Relaxed structures from a DFT study of interstitial C in GeSe2 (I-42d)

They can include metastable forms and reference structures, such as a clean host or a free molecule. Learned potentials proposed many of the starting structures, and made any amorphous part.

A periodic cell (CGe32Se64, charge -1, atomic moments summing to 0.6 μB), relaxed in r2SCAN+rVV10:
97
Lattice="0 -11.5864 -9.6418 -11.5864 0 -9.6418 11.5864 0 -9.6418" pbc="T T T"
Ge -0.047 -11.462 -28.771
Se -1.522 -10.162 -25.338
Ge -2.892 -8.704 -24.115
Ge 2.885 -8.72 -24.124
Se 1.438 -10.157 -22.911
Se -4.338 -10.099 -22.852
Se -1.457 -7.218 -22.947
Ge 2.861 -5.784 -21.696
Se -6.975 -10.186 -20.783
Se -1.445 -10.146 -20.496
Se 4.317 -10.148 -20.493
Se -4.34 -7.215 -20.471
Se 1.428 -7.229 -20.484
Se -1.458 -4.36 -20.496
Ge 5.774 -11.579 -19.287
Ge -0.015 -5.79 -19.279
Ge 5.769 -5.795 -19.294
Ge -5.775 -5.785 -19.218
Se -8.937 -10.088 -18.154
C -10.741 -10.135 -18.07
Se -4.345 -10.139 -18.078
Se 1.426 -10.14 -18.068
Se 7.208 -10.131 -18.081
Se -7.252 -7.318 -18.134
Se -1.453 -7.244 -18.078
Se 4.337 -7.244 -18.082
Se -4.324 -4.26 -18.093
Se 1.41 -4.343 -18.066
Se -1.511 -1.517 -18.138
Ge 11.545 -8.83 -16.989
Ge -5.784 -8.691 -16.86
Ge -0.014 -8.687 -16.869
Ge 5.775 -8.687 -16.866
Ge -0.051 -2.881 -16.893
Se -10.168 -7.391 -15.761
Se -1.451 -10.122 -15.652
Se 4.325 -10.12 -15.655
Se -4.314 -7.221 -15.72
Se 1.438 -7.243 -15.675
Se -7.26 -4.343 -15.694
Se 4.334 -4.316 -15.691
Se 1.422 -1.441 -15.708
Se 7.213 -7.256 -15.648
Se -1.444 -4.332 -15.634
Se -4.383 -1.446 -15.611
Se -7.026 -10.117 -15.418
Ge -2.918 -8.678 -14.471
Ge 2.875 -8.681 -14.453
Ge -2.91 -2.896 -14.452
Ge 2.867 -2.889 -14.492
Ge 8.685 -2.884 -14.445
Se -4.351 -10.159 -13.301
Se -7.304 -7.233 -13.261
Se -1.479 -7.235 -13.262
Se 4.315 -7.221 -13.26
Se -10.17 -4.355 -13.27
Se 1.453 -4.345 -13.254
Se 7.247 -4.341 -13.25
Se -7.309 -1.464 -13.257
Se -1.467 -1.452 -13.252
Se 4.304 -1.459 -13.261
Se 1.444 -10.114 -13.228
Se -4.351 -4.342 -13.246
Ge 8.689 -5.804 -12.062
Ge 2.871 -0.005 -12.051
Ge -2.9 -11.559 -12.039
Ge 2.888 -11.563 -12.024
Ge -2.912 -5.794 -12.046
Ge 2.886 -5.789 -12.018
Ge -2.904 -0.002 -12.047
Se -4.376 -7.235 -10.863
Se 7.201 -1.422 -10.878
Se -1.514 -10.125 -10.802
Se 1.432 -7.243 -10.825
Se -1.448 -4.368 -10.85
Se 4.346 -4.365 -10.816
Se -7.277 -4.348 -10.836
Se -4.282 -1.473 -10.802
Se 1.444 -1.447 -10.824
Se -10.154 -1.297 -10.722
Ge -5.761 -0.012 -9.664
Ge -0.032 -5.818 -9.613
Ge -0.011 0 -9.637
Se -1.478 -7.196 -8.37
Se -4.365 -4.37 -8.444
Se 1.416 -4.344 -8.443
Se -7.24 -1.387 -8.408
Se -1.451 -1.442 -8.427
Se 4.344 -1.428 -8.413
Ge -5.793 -2.885 -7.264
Ge -0.016 -2.901 -7.232
Ge 5.788 -2.88 -7.215
Se -1.476 -4.325 -6.029
Se -4.348 -1.461 -6.026
Se 1.43 -1.469 -6.025
Ge 2.87 -2.919 -4.826
Se -1.465 -1.455 -3.578

A periodic cell (CGe32Se64, charge +1, atomic moments summing to 0.7 μB), relaxed in r2SCAN+rVV10:
97
Lattice="0 -11.5864 -9.6418 -11.5864 0 -9.6418 11.5864 0 -9.6418" pbc="T T T"
Se -1.482 -10.167 -25.313
Ge 2.873 -8.711 -24.071
Se -4.318 -10.155 -22.921
Se 1.438 -10.162 -22.888
Se -1.442 -7.242 -22.909
Ge 2.875 -5.783 -21.693
Se -7.125 -10.13 -20.627
Se -1.448 -10.154 -20.481
Se 4.342 -10.153 -20.489
Se -4.34 -7.239 -20.505
Se 1.447 -7.229 -20.48
Se -1.452 -4.356 -20.489
Ge -5.77 -5.796 -19.294
Ge -0.004 -5.79 -19.282
Ge 5.788 -5.788 -19.282
Ge 11.548 -11.489 -19.206
C -10.699 -10.133 -18.073
Se -8.943 -10.102 -18.091
Se -4.329 -10.136 -18.076
Se 1.441 -10.139 -18.076
Se 7.231 -10.135 -18.084
Se -1.442 -7.238 -18.08
Se 4.356 -7.228 -18.063
Se -4.35 -4.352 -18.071
Se 1.439 -4.323 -18.101
Se -7.214 -7.238 -18.037
Se -1.449 -1.413 -18.049
Ge 11.54 -8.788 -16.939
Ge 0 -8.687 -16.881
Ge 5.794 -8.691 -16.874
Ge -0.003 -2.895 -16.882
Ge -5.748 -8.686 -16.846
Se -10.105 -7.368 -15.798
Se -1.448 -10.124 -15.67
Se 4.342 -10.128 -15.671
Se 7.247 -7.251 -15.673
Se 1.438 -7.242 -15.675
Se -7.237 -4.339 -15.654
Se -1.454 -4.333 -15.689
Se 4.337 -4.319 -15.694
Se -4.355 -1.461 -15.663
Se 1.436 -1.456 -15.665
Se -4.332 -7.245 -15.639
Se -7.149 -10.15 -15.548
Ge 2.896 -8.676 -14.484
Ge 8.698 -8.681 -14.467
Ge -2.896 -2.898 -14.467
Ge 2.905 -2.887 -14.463
Ge -2.869 -8.687 -14.44
Ge 8.704 -2.897 -14.446
Se 1.445 -10.107 -13.258
Se -7.28 -7.227 -13.28
Se -1.439 -7.213 -13.262
Se 4.34 -7.236 -13.274
Se -10.152 -4.341 -13.255
Se -4.333 -4.339 -13.251
Se 1.466 -4.337 -13.259
Se 7.258 -4.342 -13.253
Se -1.436 -1.471 -13.261
Se -4.32 -10.122 -13.232
Se -7.274 -1.464 -13.237
Se 4.339 -1.445 -13.249
Ge 2.881 -11.566 -12.084
Ge 2.904 -5.796 -12.059
Ge 8.699 -5.795 -12.062
Ge -2.866 -0.005 -12.072
Ge -2.898 -5.792 -12.046
Ge 2.891 -0.014 -12.031
Ge 8.699 -0.011 -12.043
Se 1.437 -7.231 -10.864
Se -7.24 -4.354 -10.862
Se -4.324 -1.448 -10.873
Se -1.477 -10.114 -10.84
Se -4.354 -7.228 -10.848
Se -1.453 -4.358 -10.826
Se 4.338 -4.369 -10.827
Se 1.438 -1.453 -10.841
Se 7.253 -1.444 -10.835
Se -10.089 -1.316 -10.702
Ge -5.741 -0.005 -9.666
Ge 0.001 -5.797 -9.636
Ge 0.003 -0.005 -9.631
Ge 5.795 -0.001 -9.64
Se -1.447 -7.284 -8.477
Se -4.351 -4.324 -8.457
Se -7.212 -1.444 -8.474
Se 1.438 -4.37 -8.411
Se 4.355 -1.452 -8.441
Se -1.44 -1.45 -8.429
Ge -5.771 -2.889 -7.221
Ge -0.005 -2.902 -7.229
Ge 5.787 -2.898 -7.229
Se -1.451 -4.336 -6.022
Se -4.337 -1.455 -6.005
Se 1.449 -1.464 -6.034
Ge 2.881 -2.908 -4.822
Se -1.44 -1.448 -3.6

A periodic cell (CGe16Se32, charge +2), relaxed in r2SCAN+rVV10:
49
Lattice="-11.5864 0 0 0 -11.5864 0 -5.7932 -5.7932 9.6418" pbc="T T T"
Ge -11.566 -11.613 0.064
Se -7.198 -7.203 1.099
Se -10.126 -4.302 1.142
Se -10.121 -10.098 1.205
Se -1.394 -7.206 1.181
Se -4.329 -4.278 1.157
Se -4.332 -10.13 1.253
Se -1.446 -1.455 1.258
Se -7.206 -1.3 1.331
Ge -5.804 -8.658 2.377
Ge -11.547 -8.628 2.415
Ge -11.645 -2.997 2.391
Ge -5.757 -2.939 2.469
Se -7.893 -11.11 3.533
C -7.221 -9.464 3.503
Se -7.28 -4.404 3.528
Se -12.998 -10.054 3.615
Se -4.397 -7.218 3.618
Se -10.067 -7.133 3.571
Se -13.08 -4.416 3.616
Se -10.252 -13.185 3.731
Se -4.331 -13.07 3.654
Ge -8.431 -8.403 4.69
Ge -2.894 -8.628 4.806
Ge -8.68 -3.011 4.832
Ge -14.456 -2.927 4.853
Se -9.735 -10.323 5.511
Se -7.139 -13.122 5.947
Se -13.025 -13.001 5.982
Se -4.337 -10.094 5.982
Se -13.037 -7.215 6.036
Se -7.106 -7.15 6.14
Se -10.109 -4.391 6.094
Se -4.34 -4.343 6.054
Ge -8.546 -11.651 7.199
Ge -14.452 -11.524 7.175
Ge -14.48 -5.78 7.253
Ge -8.663 -5.792 7.325
Se -10.095 -13.016 8.334
Se -12.879 -10.088 8.291
Se -13.025 -15.895 8.432
Se -15.869 -12.976 8.399
Se -7.208 -10.123 8.377
Se -7.234 -15.941 8.546
Se -10.132 -7.265 8.478
Se -15.874 -7.228 8.511
Ge -11.543 -17.299 9.607
Ge -17.335 -11.567 9.599
Ge -11.518 -11.553 9.567

A periodic cell (CGe16Se32, charge -2), relaxed in r2SCAN+rVV10:
49
Lattice="-11.5864 0 0 0 -11.5864 0 -5.7932 -5.7932 9.6418" pbc="T T T"
Ge -0.312 -0.349 0.011
Ge -5.81 -11.607 0.113
Se -1.855 -1.94 0.842
Se -9.965 -9.814 1.067
Se -7.244 -7.277 1.176
Se -1.45 -7.106 1.168
Se -4.291 -4.395 1.167
Se -10.233 -4.317 1.186
Se -4.379 -10.15 1.328
Se -7.182 -1.523 1.344
C -11.194 -11.221 1.699
Ge -11.761 -2.809 2.24
Ge -11.445 -8.436 2.304
Ge -5.802 -8.627 2.494
Ge -5.716 -3.022 2.491
Se -10.293 -12.608 2.831
Se -12.65 -10.369 2.906
Se -4.27 -13.1 3.647
Se -7.282 -10.078 3.676
Se -4.448 -7.218 3.769
Se -10.248 -7.104 3.835
Se -7.002 -4.466 3.795
Se -12.87 -4.266 3.76
Ge -8.857 -2.965 4.453
Ge -14.271 -8.744 4.565
Ge -14.441 -14.496 4.914
Ge -8.755 -8.656 4.858
Se -7.352 -13.23 5.915
Se -4.229 -10.119 5.928
Se -10.176 -10.182 5.99
Se -13.074 -7.139 6.029
Se -10.151 -4.37 6.005
Se -12.985 -13.047 6.091
Se -7.335 -7.252 6.123
Se -4.321 -4.3 6.15
Ge -8.695 -11.725 7.067
Ge -14.454 -11.524 7.185
Ge -14.504 -5.823 7.313
Ge -8.77 -5.731 7.265
Se -7.241 -10.221 8.175
Se -10.139 -13.058 8.428
Se -15.891 -12.968 8.418
Se -15.984 -7.312 8.428
Se -7.239 -16.003 8.503
Se -13.005 -10.126 8.459
Se -10.205 -7.221 8.466
Se -13.053 -15.974 8.557
Ge -5.817 -11.522 9.531
Ge -11.575 -11.606 9.639

A periodic cell (CGe32Se64, charge -2), relaxed in r2SCAN+rVV10:
97
Lattice="0 -11.5864 -9.6418 -11.5864 0 -9.6418 11.5864 0 -9.6418" pbc="T T T"
C 0.421 -11.205 -27.252
Se -1.056 -10.378 -26.055
Ge 2.893 -8.665 -24.073
Se -1.513 -7.306 -23.015
Se 1.459 -10.159 -22.93
Se -4.346 -10.058 -22.89
Ge -2.887 -5.921 -21.758
Ge -2.938 -11.504 -21.733
Ge 2.914 -5.793 -21.66
Ge -8.747 -11.583 -21.623
Se -7.187 -10.2 -20.482
Se 4.257 -10.152 -20.488
Se -1.447 -10.123 -20.489
Se -4.372 -7.28 -20.476
Se 1.469 -7.264 -20.497
Se -1.456 -4.477 -20.548
Ge -0.002 -11.578 -19.312
Ge 5.745 -11.54 -19.286
Ge -5.78 -5.814 -19.267
Ge 0.003 -5.841 -19.294
Ge -0.309 -0.314 -19.282
Se -1.845 -1.902 -18.445
Se -9.937 -9.792 -18.215
Se 4.341 -7.261 -18.161
Se -4.351 -10.15 -18.057
Se 1.442 -10.152 -18.076
Se 7.191 -10.126 -18.056
Se -1.434 -7.272 -18.065
Se 1.373 -4.353 -18.067
Se -7.231 -7.252 -18.037
Se -4.349 -4.362 -18.037
Ge -0.155 -2.807 -17.075
Ge 0.017 -8.703 -16.86
Ge 5.761 -8.64 -16.852
Ge -5.791 -2.885 -16.861
Ge -5.792 -8.711 -16.849
Ge 5.812 -2.985 -16.818
Se 1.309 -1.02 -16.49
Se 4.28 -10.116 -15.706
Se -4.33 -7.246 -15.683
Se -7.211 -10.12 -15.581
Se -1.442 -10.121 -15.637
Se 1.438 -7.254 -15.639
Se 7.123 -7.259 -15.569
Se -7.249 -4.311 -15.645
Se -1.3 -4.225 -15.552
Se -4.374 -1.436 -15.635
Se -10.15 -7.107 -15.469
Se 4.502 -4.4 -15.519
Ge 8.797 -8.877 -14.769
Ge 2.729 -2.861 -14.745
Ge -2.886 -8.664 -14.454
Ge -2.869 -2.837 -14.455
Ge 2.896 -8.688 -14.426
Ge -8.681 -2.875 -14.412
Ge 8.686 -2.916 -14.422
Se -4.35 -10.106 -13.279
Se -1.437 -7.211 -13.264
Se 1.51 -4.432 -13.283
Se -4.304 -4.307 -13.266
Se 4.282 -1.568 -13.277
Se -1.459 -1.333 -13.307
Se 1.439 -10.096 -13.184
Se 4.348 -7.299 -13.181
Se -7.233 -7.25 -13.207
Se 7.262 -4.361 -13.207
Se -10.112 -4.335 -13.213
Se -7.274 -1.406 -13.207
Ge -2.931 -11.548 -12.056
Ge -2.868 -5.75 -12.056
Ge 2.924 -0.068 -12.134
Ge 2.9 -5.796 -12.037
Se -4.303 -7.202 -10.86
Se -1.423 -4.264 -10.917
Se 1.423 -1.436 -10.887
Se 7.14 -1.387 -10.92
Se -1.449 -10.184 -10.814
Se 4.377 -4.372 -10.828
Se -7.223 -4.349 -10.83
Se -10.177 -1.495 -10.846
Se -4.252 -1.439 -10.816
Se 1.447 -7.192 -10.75
Ge 0.014 -5.664 -9.654
Ge -5.768 -5.79 -9.628
Ge -5.756 -0.06 -9.618
Se -4.312 -4.337 -8.473
Se -1.421 -7.037 -8.384
Se 1.46 -4.235 -8.437
Se -7.188 -1.488 -8.395
Se 4.349 -1.456 -8.439
Se -1.434 -1.408 -8.405
Ge 0.165 -8.435 -7.32
Ge 0.005 -2.842 -7.19
Se -1.401 -4.314 -5.975
Se -4.295 -1.495 -6.048
Se 1.452 -1.425 -5.955
Se -1.488 -1.441 -3.569

A periodic cell (CGe32Se64, charge -2), relaxed in r2SCAN+rVV10:
97
Lattice="0 -11.5864 -9.6418 -11.5864 0 -9.6418 11.5864 0 -9.6418" pbc="T T T"
Se -1.419 -10.123 -25.361
Ge -2.86 -8.758 -24.053
Se -1.535 -6.938 -23.247
Se -4.285 -10.269 -22.943
Se 1.407 -9.992 -22.889
Ge 2.702 -11.52 -21.658
Ge 8.65 -11.549 -21.66
Ge -8.598 -11.566 -21.633
Ge 2.893 -5.766 -21.627
Se -1.398 -9.212 -21.085
Se 1.363 -7.263 -20.564
Se -4.288 -7.285 -20.478
Se -1.471 -4.386 -20.48
Se -7.053 -10.223 -20.437
Se 4.211 -10.133 -20.446
C -2.049 -10.791 -20.221
Ge 5.701 -11.578 -19.302
Ge -0.054 -5.856 -19.275
Se -3.554 -10.355 -18.838
Se 1.092 -10.205 -18.214
Se -4.409 -4.323 -18.181
Se -10.124 -10.098 -18.103
Se 7.149 -10.135 -18.109
Se 4.335 -7.207 -18.085
Se 1.431 -4.379 -18.141
Se -1.418 -1.449 -18.12
Se -7.206 -7.174 -17.974
Se -1.526 -7.125 -17.906
Ge -5.652 -8.943 -17.182
Ge -0.134 -8.723 -16.852
Ge 5.737 -8.695 -16.867
Ge 0.023 -2.909 -16.928
Se -1.46 -4.331 -15.754
Se 1.476 -1.443 -15.758
Se 4.249 -10.159 -15.738
Se -7.283 -10.094 -15.714
Se -4.468 -7.325 -15.7
Se 1.392 -7.322 -15.684
Se -10.128 -7.214 -15.671
Se -7.307 -4.34 -15.697
Se 4.331 -4.274 -15.651
Se -4.398 -1.484 -15.722
Se -1.503 -10.14 -15.553
Se 7.219 -7.339 -15.649
Ge -8.634 -8.668 -14.484
Ge 2.865 -8.719 -14.47
Ge -3 -8.644 -14.473
Ge -2.888 -2.888 -14.543
Ge 2.856 -2.86 -14.453
Ge 8.714 -2.889 -14.388
Se -4.307 -4.41 -13.389
Se -1.414 -1.456 -13.379
Se 4.303 -7.238 -13.307
Se 1.41 -4.354 -13.317
Se -7.272 -1.44 -13.307
Se -4.385 -10.121 -13.213
Se 1.491 -10.14 -13.163
Se -1.491 -7.286 -13.229
Se -7.254 -7.167 -13.245
Se -10.134 -4.297 -13.191
Se 7.215 -4.259 -13.175
Se 4.19 -1.404 -13.15
Ge -2.891 -5.784 -12.072
Ge 2.863 -5.785 -12.099
Ge 8.651 -5.792 -12.069
Ge -2.935 -0.221 -12.036
Se -4.532 -1.787 -11.207
Se 1.403 -7.206 -10.888
Se 4.341 -4.37 -10.933
Se -1.482 -4.321 -10.856
Se 1.151 -1.336 -10.888
Se -1.462 -10.129 -10.816
Se -4.348 -7.182 -10.82
Se -7.208 -4.292 -10.816
Se -10.083 -1.408 -10.809
Se 7.194 -1.411 -10.831
Ge -5.431 -0.135 -9.804
Ge 5.742 -5.857 -9.688
Ge -0.013 -5.755 -9.661
Ge -0.479 -0.033 -9.685
Ge 0.021 -11.556 -9.642
Ge -5.786 -5.744 -9.6
Se 1.428 -4.314 -8.459
Se 4.283 -1.461 -8.458
Se -1.428 -7.212 -8.443
Se -6.994 -1.242 -8.367
Se -4.332 -4.356 -8.34
Se -1.617 -1.598 -8.307
Ge 5.743 -2.933 -7.289
Ge 0.025 -8.652 -7.236
Ge -5.755 -2.86 -7.177
Ge -0.028 -2.906 -7.214
Se 1.423 -1.44 -6.049
Se -1.406 -4.346 -5.921
Se -4.359 -1.446 -5.897
Ge 2.856 -2.883 -4.831
Se -1.461 -1.415 -3.535

A periodic cell (CGe16Se32, charge -2), relaxed in r2SCAN+rVV10:
49
Lattice="-11.5864 0 0 0 -11.5864 0 -5.7932 -5.7932 9.6418" pbc="T T T"
Ge -11.559 -5.926 0.021
Ge -11.48 -0.081 0.048
Ge -5.796 -11.555 0.108
Se -10.079 -9.813 0.675
Se -7.336 -7.272 1.16
Se -1.285 -1.64 1.182
Se -4.372 -10.074 1.307
Se -1.394 -7.346 1.326
Se -10.108 -4.548 1.261
Se -4.519 -4.349 1.258
Se -7.294 -1.408 1.284
Ge -11.399 -8.801 2.363
Ge -5.846 -8.586 2.477
Ge -11.509 -3.07 2.538
Ge -5.927 -2.905 2.514
Se -10.132 -11.95 3.111
Se -13.202 -4.467 3.501
Se -12.359 -10.5 3.645
Se -7.306 -10.121 3.571
Se -10.06 -7.283 3.619
C -10.354 -13.658 3.709
Se -4.402 -13.082 3.669
Se -7.381 -4.289 3.742
Se -4.566 -7.139 3.77
Ge -2.791 -8.764 4.441
Ge -9.031 -14.464 4.823
Ge -2.894 -2.956 4.787
Ge -8.664 -8.705 4.888
Se -13.04 -13.028 5.921
Se -7.482 -13.046 5.946
Se -4.321 -10.033 5.916
Se -13.033 -7.282 5.907
Se -7.239 -7.232 6.074
Se -10.24 -4.46 6.127
Se -4.287 -4.361 6.104
Se -10.11 -9.957 6.303
Ge -14.554 -11.532 7.072
Ge -14.397 -5.899 7.183
Ge -8.738 -11.59 7.31
Ge -8.746 -5.875 7.312
Se -15.928 -13.054 8.286
Se -13.053 -10.148 8.326
Se -13.01 -15.986 8.44
Se -15.87 -7.299 8.415
Se -7.26 -16.072 8.505
Se -10.172 -13.021 8.533
Se -7.228 -10.241 8.532
Se -10.183 -7.279 8.604
Ge -11.71 -11.581 9.639

A periodic cell (CGe32Se64, charge -2), relaxed in r2SCAN+rVV10:
97
Lattice="0 -11.5864 -9.6418 -11.5864 0 -9.6418 11.5864 0 -9.6418" pbc="T T T"
Se -1.473 -10.117 -25.292
Ge -2.913 -8.686 -24.07
Ge 2.831 -8.681 -24.091
Se -4.36 -10.137 -22.882
Se 1.429 -10.141 -22.851
Se -1.49 -7.272 -22.801
Ge -2.955 -5.826 -21.622
Se 4.419 -10.176 -20.598
Se 1.43 -7.172 -20.459
Se -1.441 -10.277 -20.431
Se -7.221 -10.171 -20.436
Se -4.389 -7.252 -20.395
Se -1.546 -4.389 -20.376
Ge 11.553 -11.584 -19.299
Ge -0.079 -5.832 -19.203
Se 1.466 -9.758 -18.679
Se -10.193 -10.149 -18.064
Se 7.244 -10.129 -18.109
Se -7.33 -7.289 -18.092
Se 4.382 -7.227 -18.124
Se 1.38 -4.338 -18.072
Se -1.471 -1.427 -18.067
Se -4.366 -10.14 -17.975
Se -4.478 -4.359 -17.997
Se -1.458 -7.266 -17.902
Ge 0.175 -8.74 -16.972
Ge 5.827 -8.655 -16.894
Ge 11.54 -8.679 -16.888
Ge -0.041 -2.883 -16.861
Ge 5.804 -2.941 -16.887
Ge -5.867 -8.672 -16.827
Se -0.766 -10.455 -15.711
Se -7.361 -10.134 -15.684
Se 4.383 -10.124 -15.725
Se 1.571 -7.262 -15.735
Se 7.299 -7.22 -15.691
Se 4.322 -4.369 -15.712
Se -1.501 -4.322 -15.683
Se -4.418 -1.454 -15.685
Se 1.437 -1.469 -15.664
Se -10.224 -7.244 -15.64
Se -7.435 -4.237 -15.632
Se -4.55 -7.273 -15.528
Ge -2.815 -8.881 -14.795
Ge 2.945 -8.706 -14.468
Ge 8.715 -3 -14.48
Ge -2.966 -2.894 -14.485
Ge 2.896 -2.924 -14.486
Se -1.513 -7.29 -13.423
Se -7.466 -1.431 -13.406
Se -4.312 -10.144 -13.287
Se -7.345 -7.177 -13.28
Se 4.378 -7.233 -13.277
Se -4.368 -4.356 -13.278
Se 1.456 -4.376 -13.295
Se -1.522 -1.449 -13.289
Se 4.338 -1.448 -13.329
Se -10.288 -4.32 -13.243
Se 7.234 -4.347 -13.193
Se 1.486 -10 -13.101
Ge -2.878 -5.871 -12.177
Ge 2.887 -5.831 -12.078
Ge -8.787 -5.701 -12.083
Ge 2.902 -0.031 -12.075
Ge 2.886 -11.561 -12.026
Ge -2.928 -0.019 -12.024
Se -4.396 -7.248 -10.961
Se -1.452 -10.198 -10.939
Se 1.388 -7.256 -10.934
Se -1.522 -4.397 -10.882
Se 4.305 -4.381 -10.85
Se -7.267 -4.31 -10.893
Se -4.418 -1.464 -10.874
Se 1.497 -1.491 -10.861
Se 7.282 -1.474 -10.832
Se -10.126 -1.43 -10.808
Ge -5.802 -5.786 -9.743
Ge -0.023 -5.8 -9.698
Ge 5.819 -0.01 -9.675
Ge 5.708 -5.815 -9.587
Ge -5.765 -0.004 -9.586
Ge 0.094 -0.092 -9.536
Se -1.47 -7.291 -8.53
Se -4.363 -4.359 -8.509
Se -1.376 -1.641 -8.495
Se 4.322 -1.427 -8.494
Se 1.412 -4.468 -8.412
Se -7.219 -1.45 -8.394
Ge 5.659 -2.892 -7.187
Ge 0.01 -3.016 -7.107
Se 1.452 -0.318 -6.702
Se -1.591 -4.5 -6.119
C 1.153 -1.976 -5.966
Se -4.338 -1.537 -6.006
Ge 2.525 -2.775 -4.924
Se -1.422 -1.496 -3.711
Ge -2.924 -0.048 -2.513

A periodic cell (CGe16Se32, charge -1, atomic moments summing to 0.6 μB), relaxed in r2SCAN+rVV10:
49
Lattice="-11.5864 0 0 0 -11.5864 0 -5.7932 -5.7932 9.6418" pbc="T T T"
Ge -5.782 -11.59 0.02
Ge -11.459 -11.634 0.138
Ge -6.064 -5.841 0.083
Se -2.091 -6.998 0.511
Se -4.453 -4.411 1.115
Se -7.229 -1.449 1.216
Se -4.386 -10.153 1.279
Se -1.397 -1.518 1.257
Se -10.038 -10.288 1.386
Se -7.412 -7.25 1.416
Se -10.288 -4.572 1.421
Ge -11.64 -8.555 2.185
Ge -5.807 -2.943 2.382
Ge -5.829 -8.672 2.46
Ge -11.608 -2.942 2.531
Se -4.282 -13.13 3.531
Se -12.865 -10.144 3.647
Se -4.272 -7.292 3.608
Se -7.257 -4.35 3.621
Se -10.136 -13.077 3.694
Se -7.222 -10.097 3.715
Se -10.176 -7.312 3.736
Se -13.029 -4.398 3.747
Ge -14.376 -8.786 4.752
Ge -8.611 -14.447 4.884
Ge -8.711 -8.646 4.894
Ge -2.972 -2.985 4.875
Se -7.041 -12.992 5.865
Se -4.323 -10.177 5.898
Se -13.035 -7.289 6.049
Se -7.2 -7.176 6.044
Se -13.157 -13.105 6.099
Se -10.021 -10.205 6.117
Se -4.394 -4.431 6.091
Se -10.028 -4.272 6.159
Ge -14.599 -11.601 7.248
Ge -8.265 -11.371 7.162
Ge -14.489 -5.876 7.262
Ge -8.609 -5.776 7.322
Se -6.836 -9.788 8.15
Se -13.036 -15.982 8.434
Se -10.606 -13.184 8.406
Se -16.025 -12.994 8.538
Se -13.202 -10.138 8.477
Se -15.899 -7.314 8.493
Se -10.091 -7.23 8.482
Se -7.152 -15.993 8.59
C -8.944 -12.346 8.665
Ge -5.959 -11.443 9.549

A periodic cell (CGe16Se32, charge +2), relaxed in HSE06:
49
Lattice="-11.5864 0 0 0 -11.5864 0 -5.7932 -5.7932 9.6418" pbc="T T T"
Ge -5.79 -0.064 0.051
C -10.625 -11.168 0.387
Se -9.642 -9.725 0.821
Ge -0.962 -11.284 0.912
Se -1.265 -7.265 1.126
Se -10.16 -4.312 1.107
Se -1.709 -1.878 1.062
Se -4.448 -10.123 1.25
Se -7.269 -7.196 1.219
Se -4.409 -4.364 1.163
Se -7.259 -1.452 1.25
Ge -11.231 -8.508 2.269
Ge -5.884 -8.675 2.409
Ge -11.669 -3.027 2.401
Ge -5.84 -2.959 2.408
Se -12.608 -10.228 3.167
Se -4.264 -7.259 3.457
Se -10.251 -13.135 3.569
Se -13.06 -4.484 3.637
Se -7.311 -4.384 3.561
Se -4.414 -13.157 3.681
Se -7.284 -10.059 3.696
Se -10.077 -7.127 3.741
Ge -3.011 -8.692 4.76
Ge -8.741 -2.951 4.767
Ge -2.917 -3.01 4.789
Ge -8.66 -8.609 4.947
Se -4.268 -10.353 5.753
Se -13.02 -13.156 5.947
Se -7.337 -13.06 5.947
Se -10.15 -10.08 6.041
Se -4.328 -4.46 6.046
Se -10.147 -4.388 6.009
Se -13.106 -7.477 6.12
Se -7.231 -7.175 6.168
Ge -14.406 -11.677 7.133
Ge -8.748 -11.622 7.173
Ge -14.402 -5.782 7.248
Ge -8.742 -5.761 7.324
Se -16.011 -13.001 8.24
Se -12.834 -15.992 8.296
Se -7.258 -10.173 8.3
Se -10.145 -13.045 8.437
Se -13.074 -10.21 8.394
Se -10.154 -7.265 8.463
Se -7.555 -15.821 8.708
Se -15.987 -6.75 8.889
Ge -5.768 -11.526 9.505
Ge -11.606 -11.613 9.6

A periodic cell (CGe16Se32, charge +1, net moment 1 μB), relaxed in HSE06:
49
Lattice="-11.5864 0 0 0 -11.5864 0 -5.7932 -5.7932 9.6418" pbc="T T T"
Ge -0.044 -11.487 0.063
Se -7.228 -1.437 1.149
C -10.721 -10.137 1.218
Se -8.985 -10.097 1.192
Se -4.37 -10.134 1.217
Se -1.443 -7.297 1.16
Se -10.198 -4.351 1.21
Se -4.401 -4.344 1.203
Se -1.443 -1.401 1.228
Se -7.233 -7.234 1.262
Ge -11.646 -8.79 2.356
Ge -5.768 -8.673 2.438
Ge -11.619 -2.894 2.409
Ge -5.815 -2.882 2.41
Se -10.115 -7.375 3.474
Se -10.179 -13.057 3.623
Se -4.369 -13.038 3.6
Se -13.084 -10.166 3.619
Se -4.322 -7.246 3.62
Se -13.067 -4.324 3.602
Se -7.273 -4.312 3.585
Se -7.177 -10.134 3.707
Ge -14.479 -8.689 4.833
Ge -8.722 -8.707 4.843
Ge -8.712 -2.892 4.81
Ge -2.924 -2.885 4.799
Se -13.088 -13.042 6.028
Se -7.3 -13.036 6.031
Se -10.15 -10.152 6.029
Se -7.272 -7.262 6.015
Se -13.06 -7.238 6.043
Se -10.12 -4.386 5.995
Se -4.347 -4.33 6.019
Se -4.333 -10.099 6.062
Ge -14.505 -11.588 7.234
Ge -8.726 -11.597 7.247
Ge -14.501 -5.771 7.205
Ge -8.674 -5.789 7.223
Se -12.949 -15.928 8.322
Se -7.262 -15.902 8.421
Se -15.974 -13.012 8.414
Se -10.165 -13.036 8.445
Se -13.055 -10.169 8.446
Se -7.274 -10.163 8.437
Se -10.1 -7.224 8.444
Se -15.887 -7.101 8.581
Ge -11.604 -11.594 9.636
Ge -5.822 -11.587 9.635
Ge -11.552 -5.793 9.619
